Crystal record: Ni3CuAl2 (Cmmm)

The starting structure is a calculated one from the Alexandria database (agm003199112).

How was it computed?
r2SCAN: meta-GGA DFT (our DFT code), gave the structure
HSE06: hybrid DFT (our DFT code), at the r2SCAN geometry
PBEsol: plane-wave DFT (our DFT code), relaxed for itself
MACE-MPA-0: machine-learned potential, relaxed for itself

Computing times, on virtual CPUs of a shared AMD EPYC server
Method | k-points | One run
r2SCAN (our DFT code) | 12×12×12 | 1.7 min on 1 CPU
r2SCAN (VASP) | 12×12×12 | not given
PBEsol (our DFT code) | 12×12×12 | 58 s on 1 CPU
MS-B86bl (VASP) | 12×12×12 | not given
r2SCAN (our DFT code, second run) | 12×12×12 | 46 s on 1 CPU
HSE06 (our DFT code) | 11×11×11 | 37 s on 12 CPUs
HSE12s (our DFT code) | 11×11×11 | 40 s on 12 CPUs
MACE-MPA-0 | n/a | under 1 s on 1 CPU
One run is the wall time to compute the 6-atom cell from scratch, at fixed geometry with those k-points, plus any analysis of its bands, orbitals and charges, which differs between methods.

The properties listed below are for a state with no moment on Ni. HSE06 tends to make a metal's bands too wide and its moments too large, so a GGA is often nearer to measurement. The density of states is a broadened average over interpolated bands, and can be 20% or more from the value at the Fermi level itself.

Where are the atoms?
The crystal is orthorhombic (Cmmm). Its primitive cell in extended XYZ format, in Å:
6
Lattice="1.7339 -5.6323 0 1.7339 5.6323 0 0 0 3.5199" pbc="T T T"
Al 1.734 -1.8 0
Al 1.734 1.8 0
Ni 0 0 0
Ni 1.734 -3.757 1.76
Ni 1.734 3.757 1.76
Cu 1.734 0 1.76

What is known of its stability?
At 0 K, PBEsol finds no imaginary vibration at the zone centre.

What does the calculation predict?
Property | Method and value
Formation energy (eV/atom) | r2SCAN gives −0.425, PBEsol gives −0.446, MACE-MPA-0 gives −0.432
Volume per atom (Å³) | r2SCAN gives 11.46, PBEsol gives 11.41, MACE-MPA-0 gives 11.80
Bulk modulus (GPa) | PBEsol gives 180, MACE-MPA-0 gives 154
Density of states at E_F (states/eV per atom) | r2SCAN gives 0.43, HSE06 gives 0.30, PBEsol gives 0.45
Shear modulus (GPa) | PBEsol gives 76, MACE-MPA-0 gives 61
Debye temperature from elasticity (K) | PBEsol gives 483, MACE-MPA-0 gives 435
Highest phonon at Γ (cm⁻¹) | PBEsol gives 367, MACE-MPA-0 gives 318

It has no band gap in r2SCAN. It has none in HSE06 or HSE12s either. The force field EAM disagrees on the bulk modulus, giving 59 GPa.